Relaxed structures: Sr2MgPt2Sn3

Films of Sr2MgPt2Sn3 with (010) faces were cut to different thicknesses. Each has the bulk's composition, and bare surfaces. Indices refer to the conventional cell of the ordered crystal (Cm). The in-plane lattice was held at the bulk's, and all atoms relaxed.

The (010) surface of Sr2MgPt2Sn3 (Cm), 4.4 Å film, relaxed in r2SCAN:
16
Lattice="7.6582 -0.0038 0 -0.2071 11.561 0 0 0 15.2122" pbc="T T F"
Sn 5.99 2.495 6.225
Sn 5.203 10.756 6.204
Mg 1.919 10.518 6.355
Sr 7.539 5.707 6.532
Sr 3.87 7.095 6.543
Sn 1.543 2.403 6.755
Pt 7.259 9.162 6.761
Pt 3.79 3.945 7.072
Pt 3.687 9.726 8.14
Pt 7.362 3.382 8.451
Sn 1.439 8.184 8.458
Sr 3.974 1.314 8.669
Sr 7.435 11.487 8.68
Mg 2.023 4.737 8.857
Sn 5.307 4.975 9.008
Sn 5.887 8.275 8.987

The (010) surface of Sr2MgPt2Sn3 (Cm), 4.4 Å film, relaxed in PBEsol:
16
Lattice="7.6125 -0.0061 0 -0.2093 11.3278 0 0 0 15.2122" pbc="T T F"
Sn 5.943 2.408 6.208
Sn 5.183 10.569 6.23
Mg 1.891 10.365 6.37
Sr 7.492 5.588 6.506
Sr 3.852 6.968 6.522
Sn 1.538 2.319 6.726
Pt 7.213 8.954 6.79
Pt 3.764 3.847 7.064
Pt 3.659 9.511 8.148
Pt 7.318 3.29 8.422
Sn 1.434 7.983 8.486
Sr 3.957 1.304 8.69
Sr 7.387 11.252 8.706
Mg 1.996 4.701 8.842
Sn 5.288 4.905 8.982
Sn 5.838 8.072 9.004

The (010) surface of Sr2MgPt2Sn3 (Cm), 6.6 Å film, relaxed in r2SCAN:
24
Lattice="7.6582 -0.0038 0 -0.2071 11.561 0 0 0 17.4244" pbc="T T F"
Sn 5.997 2.915 6.219
Sn 5.241 10.069 6.226
Sr 3.631 7.097 6.262
Sr 7.55 5.907 6.383
Mg 2.202 10.377 6.621
Sn 1.33 2.582 6.68
Pt 3.576 4.066 6.682
Pt -0.048 8.995 6.807
Sr 7.466 0.029 8.712
Sr 3.955 1.484 8.712
Pt 7.317 3.443 8.712
Mg 2.084 4.735 8.712
Sn 5.131 4.941 8.712
Sn 1.6 8.113 8.712
Sn 5.89 8.102 8.712
Pt 3.828 9.825 8.712
Pt -0.048 8.995 10.617
Sn 1.33 2.582 10.744
Pt 3.576 4.066 10.743
Mg 2.202 10.377 10.803
Sr 7.55 5.907 11.041
Sn 5.997 2.915 11.205
Sr 3.631 7.097 11.162
Sn 5.241 10.069 11.198

The (010) surface of Sr2MgPt2Sn3 (Cm), 6.6 Å film, relaxed in PBEsol:
24
Lattice="7.6125 -0.0061 0 -0.2093 11.3278 0 0 0 17.4244" pbc="T T F"
Sn 6.009 2.598 6.226
Sr 3.649 7.026 6.314
Sn 5.167 10.208 6.32
Sr 7.477 5.694 6.408
Mg 2.084 10.288 6.609
Sn 1.402 2.435 6.71
Pt 3.651 3.932 6.691
Pt 7.438 8.837 6.811
Sr 7.46 0.026 8.712
Sr 3.978 1.445 8.712
Pt 7.316 3.302 8.712
Mg 2.116 4.646 8.712
Sn 5.155 4.817 8.712
Sn 1.508 7.944 8.712
Sn 5.817 7.914 8.712
Pt 3.733 9.597 8.712
Pt 7.438 8.837 10.613
Sn 1.402 2.435 10.714
Pt 3.651 3.932 10.733
Mg 2.084 10.288 10.815
Sr 7.477 5.694 11.016
Sr 3.649 7.026 11.11
Sn 5.167 10.208 11.105
Sn 6.009 2.598 11.199

The (010) surface of Sr2MgPt2Sn3 (Cm), 8.8 Å film, relaxed in r2SCAN:
32
Lattice="7.6582 -0.0038 0 -0.2071 11.561 0 0 0 19.6366" pbc="T T F"
Sn 5.167 10.166 6.229
Sn 6.071 2.814 6.316
Sr 3.649 7.101 6.43
Mg 2.163 10.224 6.441
Sn 1.368 2.752 6.513
Sr -0.104 5.899 6.475
Pt 3.675 4.11 6.741
Pt -0.15 8.981 6.724
Sr 7.556 0.087 8.439
Sr 3.832 1.434 8.454
Pt 3.684 9.83 8.648
Sn 5.873 8.182 8.707
Pt 7.48 3.302 8.846
Sn 5.244 4.867 8.787
Sn 1.424 8.215 8.771
Mg 2.187 4.641 8.871
Pt 7.377 9.083 10.791
Mg 2.084 10.422 10.766
Sn 5.14 10.648 10.85
Sn 1.527 2.435 10.866
Sn 5.977 2.401 10.929
Pt 3.787 4.05 10.989
Sr 7.452 5.868 11.198
Sr 3.729 7.215 11.182
Pt -0.046 3.201 12.912
Pt 3.572 9.89 12.896
Sn 1.265 8.532 13.123
Sr 0 0.118 13.161
Sr 3.752 1.321 13.207
Mg 2.266 4.444 13.196
Sn 5.967 8.595 13.32
Sn 5.27 4.386 13.408

The (010) surface of Sr2MgPt2Sn3 (Cm), 8.8 Å film, relaxed in PBEsol:
32
Lattice="7.6125 -0.0061 0 -0.2093 11.3278 0 0 0 19.6366" pbc="T T F"
Sn 6.029 2.606 6.321
Sn 5.148 10.154 6.284
Sr 3.64 7.016 6.432
Sn 1.378 2.583 6.524
Sr -0.105 5.717 6.48
Mg 2.101 10.172 6.462
Pt 3.667 3.979 6.726
Pt 7.433 8.821 6.727
Sr 7.528 0.046 8.544
Sr 3.805 1.423 8.525
Pt 3.662 9.629 8.648
Sn 5.847 8.003 8.704
Pt 7.431 3.199 8.821
Mg 2.172 4.57 8.84
Sn 5.205 4.766 8.76
Sn 1.407 8.031 8.755
Pt 7.327 8.862 10.815
Mg 2.068 10.234 10.797
Sn 5.951 2.339 10.933
Sn 1.512 2.368 10.882
Sn 5.101 10.43 10.876
Pt 3.766 3.965 10.989
Sr 7.423 5.709 11.092
Sr 3.701 7.087 11.112
Pt 7.537 3.157 12.91
Pt 3.563 9.643 12.911
Sn 1.273 8.247 13.113
Sr -0.001 0.053 13.157
Sr 3.745 1.352 13.204
Mg 2.206 4.508 13.175
Sn 5.924 8.27 13.316
Sn 5.253 4.49 13.353

The (010) surface of Sr2MgPt2Sn3 (Cm), 11.1 Å film, relaxed in r2SCAN:
40
Lattice="7.6582 -0.0038 0 -0.2071 11.561 0 0 0 21.8487" pbc="T T F"
Sn 6.063 2.732 6.247
Sn 5.131 10.334 6.257
Sn 1.376 2.725 6.441
Sr 3.712 7.136 6.43
Mg 2.142 10.272 6.441
Sr -0.084 5.9 6.481
Pt 3.684 4.074 6.633
Pt 7.431 9.06 6.724
Sr 7.591 0.071 8.537
Sr 3.836 1.431 8.532
Sn 5.227 4.773 8.693
Sn 1.402 8.277 8.71
Sn 5.889 8.259 8.743
Pt 3.659 9.842 8.713
Pt 7.492 3.258 8.754
Mg 2.215 4.533 8.768
Sn 6.066 2.401 10.924
Sn 1.467 2.472 10.924
Pt 3.787 4.038 10.924
Sr 7.498 5.8 10.924
Sr 3.653 7.2 10.924
Pt 7.422 9.014 10.924
Mg 2.12 10.385 10.924
Sn 5.12 10.622 10.924
Pt 7.492 3.258 13.095
Mg 2.215 4.533 13.081
Sn 1.402 8.277 13.139
Sn 5.889 8.259 13.106
Pt 3.659 9.842 13.136
Sn 5.227 4.773 13.156
Sr 7.591 0.071 13.312
Sr 3.836 1.431 13.317
Pt 7.431 9.06 15.125
Pt 3.684 4.074 15.216
Sn 1.376 2.725 15.407
Sr -0.084 5.9 15.368
Sr 3.712 7.136 15.418
Mg 2.142 10.272 15.408
Sn 6.063 2.732 15.602
Sn 5.131 10.334 15.591

The (010) surface of Sr2MgPt2Sn3 (Cm), 11.1 Å film, relaxed in PBEsol:
40
Lattice="7.6125 -0.0061 0 -0.2093 11.3278 0 0 0 21.8487" pbc="T T F"
Sn 6.016 2.542 6.272
Sn 5.112 10.293 6.319
Sr 3.699 7.055 6.422
Sn 1.39 2.558 6.48
Sr -0.086 5.714 6.467
Mg 2.076 10.227 6.475
Pt 3.674 3.962 6.642
Pt 7.355 8.894 6.747
Sr 7.555 0.036 8.63
Sr 3.806 1.428 8.599
Pt 7.445 3.179 8.745
Sn 5.2 4.709 8.687
Sn 1.394 8.073 8.696
Pt 3.649 9.627 8.703
Mg 2.193 4.505 8.755
Sn 5.858 8.029 8.752
Sn 6.029 2.34 10.924
Sn 1.463 2.41 10.924
Pt 3.77 3.962 10.924
Sr 7.456 5.639 10.924
Sr 3.615 7.067 10.924
Pt 7.383 8.786 10.924
Mg 2.103 10.195 10.924
Sn 5.084 10.39 10.924
Pt 7.445 3.179 13.104
Mg 2.193 4.505 13.094
Sn 5.858 8.029 13.096
Pt 3.649 9.627 13.145
Sr 7.555 0.036 13.218
Sr 3.806 1.428 13.249
Sn 5.2 4.709 13.162
Sn 1.394 8.073 13.152
Pt 7.355 8.894 15.101
Pt 3.674 3.962 15.207
Sn 1.39 2.558 15.369
Sr -0.086 5.714 15.382
Sr 3.699 7.055 15.427
Mg 2.076 10.227 15.374
Sn 5.112 10.293 15.53
Sn 6.016 2.542 15.576
